Relaxed structures from a DFT study of interstitial N in BAs (F-43m)

They can include metastable forms and reference structures, such as a clean host or a free molecule. Learned potentials proposed many of the starting structures, and made any amorphous part.

A periodic cell (As27B27N, net moment 1 μB), relaxed in HSE06:
55
Lattice="-7.1767 0 7.1767 0 7.1767 7.1767 -7.1767 7.1767 0" pbc="T T T"
B -2.309 2.308 0.16
B -4.872 4.862 0.162
B -4.788 2.385 2.411
B -7.187 4.805 2.398
B -2.387 4.79 2.405
B -9.544 7.163 2.398
B -4.797 7.184 2.386
As -3.587 3.587 3.586
As -5.987 5.99 3.581
As -8.361 8.364 3.58
B -4.787 4.792 4.772
B -7.196 7.156 4.78
B -9.559 9.564 4.773
As -5.993 3.587 5.942
As -8.466 5.886 5.909
As -3.583 5.995 5.947
As -10.765 8.359 5.944
As -5.897 8.451 5.918
As -8.354 10.767 5.946
B -4.79 2.386 7.135
B -7.208 4.771 7.134
B -2.383 4.789 7.138
B -9.58 7.144 7.135
B -4.766 7.207 7.144
B -7.141 9.582 7.141
As -6 6.002 8.277
As -13.155 8.373 8.342
As -8.348 8.352 8.277
As -10.764 10.764 8.311
As -8.368 13.159 8.343
As -8.339 3.591 8.406
As -10.763 6.014 8.405
As -3.569 8.312 8.436
As -6.041 10.779 8.437
B -4.809 4.827 9.461
B -7.173 7.178 9.52
B -9.525 9.541 9.461
B -14.346 9.555 9.56
As -8.354 5.996 10.745
As -10.721 8.349 10.654
As -8.346 10.741 10.664
As -13.179 10.809 10.65
As -10.784 13.183 10.665
As -5.997 8.355 10.752
B -11.705 9.829 11.628
B -9.717 11.808 11.712
B -7.156 4.778 11.931
B -9.573 7.193 11.93
B -7.198 9.575 11.934
B -11.951 14.332 11.933
N -10.722 10.814 12.075
As -8.394 8.389 13.137
As -13.138 13.135 13.137
As -10.993 10.535 13.796
B -7.174 7.178 14.324

A periodic cell (As27B27N, charge -1), relaxed in HSE06:
55
Lattice="-7.1767 0 7.1767 0 7.1767 7.1767 -7.1767 7.1767 0" pbc="T T T"
N -6.956 7.427 1.195
B -4.767 2.408 2.37
As -5.974 6.037 3.51
As -8.315 8.38 3.51
As -3.572 3.603 3.564
B -4.802 4.816 4.738
B -9.535 9.552 4.739
B -4.78 0.011 4.786
B -7.167 2.395 4.785
B -9.546 4.807 4.787
B -7.151 7.203 4.754
As -5.969 3.607 5.957
As -8.342 6.011 5.959
As -3.598 5.972 5.957
As -10.744 8.386 5.957
As -5.962 8.391 5.964
As -8.38 10.758 5.959
B -0.188 6.989 7.129
B -9.521 2.398 7.181
B -4.762 2.413 7.15
B -2.49 4.688 7.156
B -11.951 4.829 7.181
B -7.152 4.81 7.168
B -9.543 7.2 7.168
B -4.768 7.19 7.165
B -7.163 9.585 7.166
As -8.515 13.013 8.324
As -8.32 3.608 8.373
As -10.742 6.03 8.373
As -5.958 6 8.368
As -8.353 8.394 8.368
As -3.563 8.379 8.354
As -10.788 10.744 8.385
As -5.972 10.79 8.354
As -12.904 8.628 8.614
B -2.378 7.162 9.536
B -7.192 11.973 9.534
B -9.544 4.805 9.558
B -7.16 7.193 9.571
B -9.541 9.583 9.591
B -11.947 11.99 9.594
B -11.82 7.252 9.653
B -14.273 9.715 9.657
As -8.354 5.998 10.768
As -10.678 8.396 10.838
As -5.96 8.393 10.754
As -8.343 10.783 10.762
As -13.132 10.855 10.843
As -10.747 13.188 10.765
B -9.542 7.186 11.985
B -11.921 9.608 11.995
B -14.342 11.994 11.991
As -8.364 8.364 13.136
As -13.158 13.172 13.142
As -10.727 10.8 13.186

A periodic cell (As27B27N, net moment 1 μB), relaxed in HSE06:
55
Lattice="-7.1767 0 7.1767 0 7.1767 7.1767 -7.1767 7.1767 0" pbc="T T T"
N -6.902 7.461 1.105
B -4.771 2.406 2.378
As -5.978 6.029 3.53
As -8.324 8.375 3.529
As -3.576 3.601 3.566
B -2.366 2.377 4.738
B -4.799 4.81 4.739
B -4.776 0.017 4.784
B -7.161 2.4 4.784
B -9.547 4.807 4.793
B -7.152 7.201 4.763
B -2.371 7.177 4.808
B -7.176 11.984 4.81
As -5.971 3.612 5.958
As -8.344 6.009 5.965
As -3.606 5.974 5.956
As -10.739 8.382 5.957
As -5.965 8.389 5.97
As -8.379 10.747 5.956
B -4.735 2.439 7.135
B -2.49 4.687 7.136
B -0.214 6.97 7.072
B -9.533 2.401 7.191
B -11.952 4.82 7.191
B -7.154 4.809 7.171
B -9.544 7.198 7.171
B -4.772 7.189 7.169
B -7.164 9.582 7.169
As -8.529 13 8.319
As -8.329 3.614 8.373
As -10.738 6.022 8.373
As -5.965 6.003 8.367
As -8.35 8.388 8.366
As -3.574 8.381 8.357
As -10.771 10.759 8.392
As -5.972 10.78 8.357
As -12.857 8.667 8.61
B -2.381 7.168 9.535
B -7.186 11.972 9.533
B -9.549 4.803 9.567
B -4.775 4.819 9.587
B -7.161 7.193 9.575
B -9.534 9.578 9.586
B -11.827 7.233 9.658
B -14.295 9.703 9.655
As -8.356 5.996 10.766
As -10.683 8.401 10.834
As -5.962 8.391 10.757
As -13.128 10.847 10.833
As -8.35 10.789 10.761
As -10.742 13.181 10.762
B -11.928 9.602 11.996
As -8.379 8.38 13.129
As -13.149 13.155 13.132
As -10.733 10.796 13.182

A periodic cell (As27B27N, charge -3), relaxed in HSE06:
55
Lattice="-7.1767 0 7.1767 0 7.1767 7.1767 -7.1767 7.1767 0" pbc="T T T"
B -2.397 2.401 0.048
B -4.783 4.78 0.03
B -2.316 0.13 2.375
B -0.144 2.314 2.368
B -4.789 2.411 2.424
B -7.178 4.798 2.416
B -2.414 4.79 2.423
B -4.795 7.179 2.414
As -3.598 3.597 3.629
As -5.997 6.001 3.626
As -8.36 8.356 3.646
B -4.761 0.053 4.778
B -7.204 2.433 4.806
B -4.799 4.798 4.828
B -0.053 4.757 4.778
B -2.433 7.2 4.803
B -9.572 9.567 4.824
B -7.165 7.175 4.893
As -5.998 3.604 6.028
As -8.329 5.905 6.002
As -3.607 6 6.026
As -10.756 8.36 6.017
As -5.9 8.354 5.991
As -8.363 10.754 6.014
B -9.521 7.142 7.188
B -7.144 9.524 7.189
B -11.952 9.566 7.191
B -9.565 11.954 7.186
B -7.139 4.81 7.292
B -4.816 7.147 7.284
As -8.402 3.588 8.386
As -10.773 5.992 8.383
As -8.344 8.344 8.364
As -13.18 8.363 8.368
As -3.588 8.398 8.387
As -10.736 10.744 8.356
As -5.993 10.771 8.388
As -8.364 13.177 8.367
As -5.892 5.888 8.516
B -9.511 9.512 9.523
B -7.155 7.154 9.594
B -11.817 11.814 9.792
As -10.773 8.393 10.746
As -13.441 10.671 10.673
As -8.394 10.776 10.748
As -10.674 13.431 10.686
As -8.4 5.999 10.789
As -6.002 8.401 10.789
N -11.224 11.203 11.018
B -11.765 9.993 11.645
B -10.019 11.747 11.635
As -13.12 13.118 13.094
As -8.389 8.386 13.166
As -10.739 10.743 13.274
B -14.327 14.327 14.316

A periodic cell (As27B27N, charge -2, net moment 1 μB), relaxed in HSE06:
55
Lattice="-7.1767 0 7.1767 0 7.1767 7.1767 -7.1767 7.1767 0" pbc="T T T"
B -4.777 4.777 0.045
B -2.366 2.368 0.079
B -2.33 0.107 2.365
B -0.114 2.326 2.365
B -4.793 2.404 2.418
B -7.182 4.791 2.409
B -2.406 4.793 2.418
B -4.791 7.184 2.411
As -3.602 3.601 3.613
As -5.992 5.992 3.602
As -8.383 8.378 3.608
B -4.759 0.046 4.779
B -7.194 2.417 4.798
B -4.801 4.799 4.817
B -0.046 4.757 4.781
B -7.181 7.183 4.809
B -2.418 7.192 4.798
B -9.581 9.579 4.813
As -5.998 3.601 6.01
As -8.35 5.97 6.001
As -3.605 5.999 6.01
As -10.768 8.379 6.008
As -5.966 8.363 5.991
As -8.38 10.768 6.008
B -7.168 4.803 7.241
B -9.548 7.169 7.188
B -4.81 7.17 7.237
B -7.169 9.548 7.187
B -11.959 9.579 7.195
B -9.579 11.96 7.192
As -8.387 3.591 8.388
As -10.772 5.996 8.389
As -13.173 8.364 8.365
As -8.352 8.352 8.374
As -3.594 8.385 8.387
As -10.748 10.753 8.375
As -5.996 10.771 8.388
As -8.364 13.171 8.363
As -5.91 5.907 8.469
B -9.521 9.521 9.531
B -7.155 7.152 9.577
B -11.801 11.797 9.847
As -10.764 8.382 10.749
As -13.412 10.678 10.688
As -8.383 10.763 10.747
As -10.684 13.407 10.689
As -8.387 5.995 10.782
As -5.997 8.386 10.782
N -11.21 11.201 11.111
B -11.768 9.946 11.699
B -9.957 11.757 11.693
As -13.111 13.109 13.099
As -8.374 8.373 13.165
As -10.716 10.717 13.348
B -14.318 14.318 14.318

A periodic cell (As27B27N, charge +1), relaxed in DD-RSH-CAM:
55
Lattice="-7.1767 0 7.1767 0 7.1767 7.1767 -7.1767 7.1767 0" pbc="T T T"
N -7.189 7.188 0.851
B -4.77 2.407 2.368
B -2.405 4.767 2.368
B -2.431 0.035 2.46
B -0.031 2.428 2.459
B -7.144 4.749 2.457
B -4.747 7.138 2.457
As -3.588 3.587 3.585
As -5.966 5.965 3.64
As -8.386 8.386 3.64
B -2.41 2.412 4.821
B -4.766 4.763 4.821
B -7.177 7.176 4.812
As -6 3.565 5.973
As -8.38 5.972 5.979
As -3.568 5.996 5.973
As -10.784 8.355 5.973
As -5.974 8.379 5.979
As -8.354 10.787 5.974
B -7.179 4.773 7.171
B -9.578 7.173 7.171
B -4.775 7.178 7.171
B -12.012 9.516 7.18
B -7.174 9.578 7.171
B -9.519 12.012 7.181
As -5.978 5.977 8.342
As -8.375 8.374 8.342
As -8.366 3.572 8.353
As -10.776 5.983 8.354
As -3.576 8.367 8.354
As -10.766 10.764 8.35
As -5.987 10.779 8.354
As -13.122 8.401 8.623
As -8.409 13.127 8.623
B -4.786 4.784 9.546
B -7.177 7.176 9.532
B -9.568 9.568 9.545
As -8.378 5.973 10.703
As -10.761 8.386 10.744
As -5.975 8.379 10.703
As -13.142 10.77 10.748
As -8.388 10.76 10.745
As -10.771 13.143 10.746
B -7.187 4.764 11.886
B -9.595 7.162 11.88
B -4.76 7.19 11.883
B -7.167 9.59 11.883
B -11.96 9.569 11.96
B -9.571 11.959 11.96
As -8.453 8.443 12.964
As -13.079 13.089 12.97
As -10.765 10.764 13.149
B -7.179 7.18 13.829
B -9.553 9.55 14.336
B -11.977 11.978 14.337

A periodic cell (As27B27N, net moment 1 μB), relaxed in DD-RSH-CAM:
55
Lattice="-7.1767 0 7.1767 0 7.1767 7.1767 -7.1767 7.1767 0" pbc="T T T"
B -2.308 2.309 0.159
B -4.87 4.863 0.161
B -4.788 2.385 2.41
B -7.187 4.805 2.4
B -2.387 4.79 2.405
B -9.544 7.164 2.4
B -4.798 7.184 2.387
B -7.17 9.554 2.385
As -3.587 3.587 3.586
As -5.988 5.991 3.583
As -8.361 8.364 3.582
B -4.786 4.792 4.773
B -7.197 7.155 4.782
B -9.559 9.564 4.774
As -5.993 3.587 5.943
As -8.468 5.885 5.907
As -3.583 5.995 5.947
As -10.765 8.359 5.944
As -5.894 8.453 5.915
As -8.354 10.767 5.947
B -4.79 2.386 7.136
B -7.209 4.771 7.133
B -2.383 4.789 7.139
B -9.58 7.144 7.134
B -4.766 7.208 7.143
B -7.14 9.582 7.14
As -6 6.003 8.276
As -13.155 8.373 8.342
As -8.348 8.352 8.276
As -10.764 10.764 8.312
As -8.368 13.159 8.343
As -8.338 3.592 8.407
As -10.763 6.014 8.405
As -3.569 8.313 8.434
As -6.04 10.779 8.436
B -4.81 4.828 9.461
B -7.173 7.178 9.519
B -9.525 9.54 9.461
As -8.353 5.997 10.744
As -10.721 8.348 10.655
As -8.346 10.74 10.664
As -13.181 10.81 10.651
As -10.786 13.183 10.666
As -5.996 8.356 10.752
B -11.704 9.829 11.627
B -9.72 11.806 11.713
B -7.157 4.779 11.932
B -9.573 7.193 11.931
B -7.197 9.575 11.935
B -11.952 14.332 11.934
N -10.723 10.812 12.074
As -8.394 8.389 13.137
As -13.138 13.136 13.137
As -10.996 10.532 13.792
B -7.174 7.178 14.325

A periodic cell (As27B27N, charge -1), relaxed in DD-RSH-CAM:
55
Lattice="-7.1767 0 7.1767 0 7.1767 7.1767 -7.1767 7.1767 0" pbc="T T T"
N -6.959 7.424 1.197
B -4.767 2.408 2.37
As -5.974 6.038 3.509
As -8.314 8.38 3.509
As -3.571 3.603 3.564
B -4.802 4.817 4.737
B -9.534 9.552 4.738
B -4.78 0.012 4.786
B -7.167 2.395 4.785
B -9.546 4.807 4.787
B -7.151 7.203 4.754
As -5.969 3.607 5.956
As -8.342 6.011 5.958
As -3.598 5.973 5.957
As -10.743 8.386 5.956
As -5.962 8.391 5.963
As -8.38 10.759 5.959
B -4.763 2.412 7.148
B -0.187 6.991 7.129
B -9.521 2.398 7.181
B -2.49 4.689 7.157
B -11.951 4.83 7.181
B -7.152 4.81 7.168
B -9.542 7.2 7.168
B -4.768 7.191 7.166
B -7.162 9.585 7.166
As -8.514 13.014 8.328
As -8.319 3.608 8.372
As -10.742 6.03 8.372
As -5.958 6 8.368
As -8.353 8.395 8.367
As -3.563 8.38 8.354
As -10.789 10.742 8.385
As -5.972 10.789 8.354
As -12.908 8.624 8.609
B -2.379 7.163 9.538
B -7.191 11.972 9.536
B -9.544 4.805 9.558
B -7.16 7.193 9.571
B -9.541 9.583 9.591
B -11.947 11.99 9.594
B -11.821 7.252 9.651
B -14.273 9.715 9.656
As -8.354 5.998 10.768
As -10.678 8.395 10.838
As -5.96 8.393 10.753
As -8.343 10.782 10.763
As -13.133 10.855 10.843
As -10.747 13.188 10.765
B -9.541 7.186 11.986
B -11.921 9.608 11.995
B -14.341 11.995 11.992
As -8.364 8.364 13.136
As -13.158 13.173 13.142
As -10.727 10.799 13.186

A periodic cell (As27B27N, net moment 1 μB), relaxed in DD-RSH-CAM:
55
Lattice="-7.1767 0 7.1767 0 7.1767 7.1767 -7.1767 7.1767 0" pbc="T T T"
N -6.905 7.458 1.108
B -4.771 2.406 2.379
As -5.978 6.03 3.529
As -8.323 8.376 3.528
As -3.575 3.601 3.566
B -2.365 2.377 4.737
B -4.799 4.81 4.738
B -4.777 0.017 4.785
B -7.161 2.4 4.784
B -9.547 4.807 4.793
B -7.153 7.201 4.764
B -2.37 7.178 4.809
B -7.175 11.984 4.811
As -5.971 3.613 5.957
As -8.344 6.009 5.964
As -3.606 5.975 5.956
As -10.738 8.382 5.955
As -5.965 8.389 5.969
As -8.378 10.748 5.956
B -4.736 2.437 7.132
B -2.491 4.686 7.137
B -0.213 6.972 7.072
B -9.533 2.401 7.192
B -11.952 4.82 7.191
B -7.154 4.809 7.171
B -9.544 7.198 7.17
B -4.772 7.19 7.169
B -7.164 9.581 7.169
As -8.529 13 8.322
As -8.329 3.615 8.372
As -10.738 6.022 8.372
As -5.965 6.003 8.367
As -8.35 8.388 8.365
As -3.574 8.382 8.357
As -10.773 10.757 8.392
As -5.972 10.78 8.357
As -12.859 8.665 8.606
B -2.381 7.169 9.536
B -7.185 11.972 9.534
B -9.549 4.803 9.567
B -4.775 4.819 9.587
B -7.161 7.193 9.575
B -9.535 9.578 9.586
B -11.827 7.233 9.656
B -14.295 9.702 9.653
As -8.356 5.996 10.767
As -10.683 8.4 10.833
As -5.962 8.391 10.757
As -13.129 10.846 10.833
As -8.35 10.789 10.761
As -10.742 13.182 10.762
B -11.928 9.602 11.996
As -8.377 8.38 13.131
As -13.149 13.156 13.134
As -10.733 10.796 13.182

A periodic cell (As27B27N, charge -3), relaxed in DD-RSH-CAM:
55
Lattice="-7.1767 0 7.1767 0 7.1767 7.1767 -7.1767 7.1767 0" pbc="T T T"
B -4.785 4.782 0.036
B -2.391 2.395 0.053
B -2.316 0.128 2.37
B -0.144 2.312 2.361
B -4.789 2.41 2.424
B -7.182 4.798 2.418
B -2.413 4.79 2.422
B -4.794 7.182 2.414
As -3.598 3.598 3.626
As -5.997 6.002 3.62
As -8.362 8.358 3.639
B -4.764 0.053 4.778
B -7.205 2.433 4.807
B -4.8 4.799 4.827
B -0.054 4.759 4.778
B -2.433 7.201 4.804
B -9.573 9.568 4.821
B -7.163 7.183 4.875
As -5.998 3.602 6.025
As -8.323 5.905 5.988
As -3.606 6 6.024
As -10.758 8.361 6.014
As -5.893 8.36 5.975
As -8.366 10.756 6.013
B -9.524 7.139 7.179
B -7.141 9.528 7.181
B -11.953 9.567 7.193
B -9.568 11.954 7.189
B -7.139 4.804 7.291
B -4.811 7.149 7.282
As -8.401 3.588 8.383
As -10.773 5.994 8.383
As -8.339 8.339 8.355
As -13.18 8.363 8.365
As -3.588 8.396 8.385
As -10.737 10.743 8.364
As -5.996 10.771 8.389
As -8.364 13.176 8.364
As -5.886 5.88 8.52
B -9.506 9.507 9.52
B -7.152 7.151 9.593
B -11.813 11.807 9.813
As -10.773 8.397 10.747
As -13.447 10.668 10.67
As -10.672 13.433 10.686
As -8.399 6 10.788
As -6.003 8.401 10.787
As -8.399 10.776 10.751
N -11.241 11.216 11.053
B -10.023 11.747 11.648
B -11.768 9.993 11.661
As -13.12 13.115 13.093
As -8.388 8.385 13.167
As -10.734 10.743 13.296
B -14.326 14.325 14.314

A periodic cell (As27B27N, charge -2, net moment 1 μB), relaxed in DD-RSH-CAM:
55
Lattice="-7.1767 0 7.1767 0 7.1767 7.1767 -7.1767 7.1767 0" pbc="T T T"
B -4.779 4.778 0.046
B -2.365 2.367 0.08
B -2.329 0.106 2.364
B -0.114 2.326 2.364
B -4.794 2.405 2.418
B -7.183 4.791 2.41
B -2.406 4.793 2.419
B -4.791 7.184 2.411
As -3.602 3.601 3.613
As -5.991 5.992 3.6
As -8.383 8.378 3.607
B -4.761 0.046 4.78
B -7.194 2.417 4.798
B -4.801 4.799 4.817
B -0.046 4.759 4.782
B -7.181 7.183 4.807
B -2.419 7.192 4.798
B -9.581 9.579 4.813
As -5.998 3.6 6.01
As -8.351 5.965 5.996
As -3.604 5.998 6.009
As -10.769 8.378 6.008
As -5.96 8.365 5.985
As -8.38 10.768 6.007
B -7.167 4.801 7.242
B -9.547 7.167 7.186
B -4.809 7.169 7.238
B -7.167 9.548 7.185
B -11.959 9.579 7.196
B -9.579 11.96 7.193
As -8.387 3.592 8.388
As -10.771 5.996 8.389
As -13.172 8.365 8.364
As -8.352 8.352 8.372
As -3.595 8.385 8.386
As -10.749 10.754 8.377
As -5.997 10.77 8.388
As -8.364 13.171 8.362
As -5.905 5.902 8.473
B -9.52 9.52 9.531
B -7.153 7.151 9.575
B -11.801 11.797 9.85
As -13.414 10.679 10.688
As -8.384 10.764 10.748
As -10.685 13.409 10.689
As -8.387 5.996 10.782
As -10.766 8.383 10.75
As -5.998 8.386 10.781
N -11.214 11.204 11.116
B -11.769 9.948 11.701
B -9.96 11.757 11.694
As -13.112 13.11 13.1
As -8.374 8.373 13.165
As -10.716 10.717 13.351
B -14.318 14.319 14.319
